Trigonal RbNaRhF6 from first principles

This crystal was modelled from RbNaIrF6 (P312) by replacing Ir by Rh.

Method
Our DFT code relaxed the cell in PBEsol, with our DFT code's soft PAW datasets, plane waves to 420 eV, Gaussian smearing of 0.1 eV. A copy was also relaxed with the machine-learned potential SevenNet-0 and r2SCAN (our DFT code).

Computing times, on virtual CPUs of a shared AMD EPYC server
Method | k-points | One run
PBEsol (our DFT code) | 6×6×5 | 61 s on 1 CPU
r2SCAN (our DFT code) | 6×6×5 | 49 s on 1 CPU
HSE06 (our DFT code) | 6×6×5 | 67 s on 6 CPUs
HISS (our DFT code) | 6×6×5 | 70 s on 6 CPUs
SevenNet-0 | n/a | under 1 s on 1 CPU
One run is the wall time to compute the 9-atom cell from scratch, at fixed geometry with those k-points, plus any analysis of its bands, orbitals and charges, which differs between methods.

Bulk RbNaRhF6 was computed with parallel spins. At its relaxed geometry under PBEsol, the lower of two antiparallel starts ends within 15 meV per magnetic atom, so the true order is left open.

Structure
The crystal is trigonal (P312). Its primitive cell in extended XYZ format, in Å:
9
Lattice="5.6974 0 0 -2.8487 4.9341 0 0 0 5.8283" pbc="T T T"
F 2.099 0.255 4.004
F 4.427 1.69 4.004
F 2.02 2.989 4.004
F 3.677 2.989 1.825
F 3.598 0.255 1.825
F 1.27 1.69 1.825
Na 0 3.289 2.914
Rb 0 0 0
Rh 2.849 1.645 2.914

Properties
Method | Band gap (eV) | Formation energy (eV/atom) | Spin moment per atom (μB) | Volume per atom (Å³)
PBEsol | 0.00 | −2.178 | 0.11 | 18.20
SevenNet-0 | n/a | n/a | n/a | 19.00
r2SCAN | 0.45 | −2.394 | 0.11 | 18.18

It has no band gap in PBEsol, and the states at the Fermi level are mainly Rh d and F p. Local-orbital LDA in the program SIESTA disagrees on the volume per atom, giving 16.78 Å³. The hybrid HSE06 in the program VASP has no result, as it failed a test of convergence. PBEsol+DMFT in the program w2dynamics has no result, as its self-consistent loop didn't settle.

Stability
At 0 K, PBEsol finds no imaginary vibration at the zone centre, though the hybrid HSE06 in our DFT code finds it unstable against strain.